Relaxed structures: Mo3S4

In Mo3S4, one S atom in 16 (4-fold site) was replaced by B or F. All runs used one cell of 28 atoms, in which the atoms and the lattice relaxed.

B substituting for S (4-fold site) in Mo3S4 (R-3), 1 in 16, relaxed in r2SCAN:
28
Lattice="4.729 2.7087 -7.1527 -4.6408 2.5966 -7.1375 0.0521 5.4381 7.1923" pbc="T T T"
S 0.016 5.215 -11.873
Mo -0.882 3.883 -10.072
Mo 1.626 5.193 -10.101
Mo -0.606 6.595 -9.987
B -1.091 3.29 -8.009
S -1.158 7.838 -7.955
Mo 0.935 6.612 -7.772
Mo 0.881 3.953 -7.707
Mo -1.492 5.418 -7.695
S 0.13 5.404 -5.864
S -1.241 2.508 -4.534
S 3.163 5.773 -4.417
S -1.812 7.744 -4.374
S 1.894 2.884 -2.668
S -3.044 4.89 -2.681
S 1.378 8.231 -2.658
S -0.056 5.457 -1.216
S -1.789 2.489 -0.874
Mo -0.603 6.983 0.519
Mo -0.834 4.162 0.656
Mo 1.516 5.308 0.693
S -2.727 5.734 0.777
S 1.225 2.832 0.911
S 1.656 7.719 0.982
Mo -1.481 5.521 2.906
Mo 0.671 4.007 2.951
Mo 0.908 6.687 3.014
S 0.052 5.369 4.828

B substituting for S (4-fold site) in Mo3S4 (R-3), 1 in 16, relaxed in PBEsol:
28
Lattice="4.6198 2.6325 -7.1408 -4.5568 2.5658 -7.125 0.0255 5.3215 7.1773" pbc="T T T"
S -0.021 5.133 -11.867
Mo 1.583 5.066 -10.098
Mo -0.645 6.575 -10.05
Mo -0.919 3.822 -10.044
B -1.128 3.153 -7.982
S -1.132 7.746 -7.994
Mo 0.827 3.828 -7.676
Mo -1.484 5.355 -7.7
Mo 0.943 6.539 -7.742
S 0.136 5.287 -5.872
S -1.195 2.471 -4.495
S 3.01 5.655 -4.46
S -1.799 7.595 -4.403
S -2.994 4.821 -2.684
S 1.832 2.861 -2.647
S 1.248 8.014 -2.612
S 0.019 5.311 -1.215
S -1.764 2.421 -0.9
Mo -0.864 4.02 0.615
Mo 1.54 5.172 0.649
Mo -0.625 6.784 0.571
S -2.716 5.6 0.841
S 1.19 2.746 0.898
S 1.652 7.542 0.992
Mo 0.642 3.877 2.969
Mo -1.569 5.421 2.967
Mo 0.89 6.563 3.022
S -0.038 5.266 4.822

B substituting for S (4-fold site) in Mo3S4 (R-3), 1 in 16, relaxed in r2SCAN+SOC:
28
Lattice="4.7317 2.7076 -7.1538 -4.6412 2.5967 -7.1367 0.0499 5.4374 7.1924" pbc="T T T"
S 0.018 5.214 -11.874
Mo -0.881 3.887 -10.07
Mo 1.629 5.192 -10.103
Mo -0.605 6.595 -9.987
B -1.091 3.288 -8.008
S -1.158 7.835 -7.955
Mo 0.935 6.61 -7.772
Mo 0.882 3.953 -7.708
Mo -1.492 5.416 -7.694
S 0.13 5.402 -5.864
S -1.24 2.509 -4.534
S 3.164 5.773 -4.418
S -1.812 7.743 -4.372
S 1.895 2.885 -2.67
S -3.044 4.889 -2.68
S 1.376 8.229 -2.659
S -0.055 5.456 -1.216
S -1.79 2.488 -0.873
Mo -0.604 6.98 0.521
Mo -0.836 4.161 0.656
Mo 1.517 5.306 0.694
S -2.728 5.733 0.778
S 1.223 2.831 0.91
S 1.656 7.717 0.98
Mo -1.483 5.522 2.908
Mo 0.67 4.007 2.951
Mo 0.906 6.686 3.013
S 0.052 5.369 4.828

F substituting for S (4-fold site) in Mo3S4 (R-3), 1 in 16, relaxed in r2SCAN:
28
Lattice="4.673 2.6901 -7.2725 -4.609 2.5989 -7.266 0.0474 5.429 7.3219" pbc="T T T"
S 0.051 5.273 -12.137
Mo -0.787 4.007 -10.371
Mo 1.593 5.227 -10.271
Mo -0.639 6.696 -10.267
S 2.835 5.154 -8.201
Mo 0.71 4.05 -7.973
F -1.27 3.042 -7.87
Mo -1.41 5.469 -7.906
Mo 0.946 6.693 -7.86
S 0.09 5.381 -6.038
S 3.137 5.744 -4.559
S -1.191 2.51 -4.539
S -1.778 7.798 -4.531
S 1.917 2.778 -2.65
S -3.066 4.94 -2.691
S 1.262 8.199 -2.653
S -0.035 5.38 -1.184
S 3.439 5.261 -0.894
Mo -0.862 4.051 0.631
Mo 1.502 5.301 0.701
Mo -0.635 6.725 0.745
S 1.239 2.82 0.915
S 1.627 7.733 0.919
S -2.762 5.591 0.958
Mo 0.723 4.001 3.022
Mo -1.473 5.486 3.024
Mo 0.912 6.714 3.025
S 0.093 5.43 4.889

F substituting for S (4-fold site) in Mo3S4 (R-3), 1 in 16, relaxed in PBEsol:
28
Lattice="4.611 2.6613 -7.2235 -4.5191 2.5799 -7.1953 0.0249 5.3011 7.2328" pbc="T T T"
S 0.031 5.19 -12.028
Mo -0.798 3.945 -10.224
Mo 1.618 5.135 -10.214
Mo -0.603 6.648 -10.202
S 2.823 5.038 -8.138
F -1.312 3.021 -7.894
Mo 0.722 3.941 -7.876
Mo -1.413 5.38 -7.849
Mo 0.983 6.589 -7.798
S 0.092 5.291 -5.984
S -1.162 2.493 -4.525
S 3.048 5.668 -4.546
S -1.741 7.64 -4.502
S 1.863 2.828 -2.675
S -2.971 4.859 -2.658
S 1.247 8.041 -2.649
S -0.002 5.295 -1.213
S 3.404 5.175 -0.92
Mo -0.867 3.984 0.613
Mo 1.542 5.18 0.639
Mo -0.615 6.646 0.676
S 1.208 2.755 0.892
S -2.731 5.541 0.931
S 1.657 7.58 0.909
Mo 0.698 3.874 2.992
Mo -1.517 5.396 3.001
Mo 0.909 6.584 2.993
S 0.039 5.297 4.839

F substituting for S (4-fold site) in Mo3S4 (R-3), 1 in 16, relaxed in r2SCAN+SOC:
28
Lattice="4.6753 2.6935 -7.2805 -4.6113 2.6002 -7.2747 0.0492 5.4175 7.3244" pbc="T T T"
S 0.05 5.273 -12.152
Mo -0.789 4.008 -10.386
Mo 1.592 5.228 -10.283
Mo -0.641 6.696 -10.286
S 2.837 5.153 -8.213
Mo 0.714 4.049 -7.981
F -1.266 3.049 -7.863
Mo -1.404 5.463 -7.921
Mo 0.947 6.691 -7.872
S 0.093 5.38 -6.048
S 3.14 5.741 -4.571
S -1.194 2.51 -4.541
S -1.778 7.793 -4.546
S 1.919 2.782 -2.657
S -3.074 4.938 -2.697
S 1.262 8.189 -2.66
S -0.028 5.373 -1.187
S 3.442 5.258 -0.903
Mo -0.86 4.046 0.629
Mo 1.507 5.293 0.695
Mo -0.632 6.715 0.746
S 1.244 2.814 0.91
S 1.631 7.724 0.917
S -2.763 5.582 0.957
Mo 0.725 3.997 3.018
Mo -1.477 5.478 3.026
Mo 0.914 6.705 3.024
S 0.087 5.425 4.888
